Relaxed structures: CdSe

In CdSe, a fraction x of the Se atoms was replaced by S. Every composition used one cell of 8 atoms with 4 of these sites, and the atoms and the lattice relaxed.

Cd4Se3S (P-43m), relaxed in PBE+D3 (CP2K):
{"group": "P-43m", "cell": {"a": 6.068}, "sites": [["Cd", "4e", 0.2438, 0.2438, 0.7562], ["S", "1a", 0, 0, 0], ["Se", "3c", 0, 0.5, 0.5]]}

Cd2SeS (P-4m2), relaxed in PBE+D3 (CP2K):
{"group": "P-4m2", "cell": {"a": 4.245, "c": 6.006}, "sites": [["Cd", "2g", 0, 0.5, 0.2621], ["S", "1c", 0.5, 0.5, 0.5], ["Se", "1a", 0, 0, 0]]}

Cd4SeS3 (P-43m), relaxed in PBE+D3 (CP2K):
{"group": "P-43m", "cell": {"a": 5.94}, "sites": [["Cd", "4e", 0.2441, 0.2441, 0.2441], ["S", "3d", 0, 0, 0.5], ["Se", "1b", 0.5, 0.5, 0.5]]}
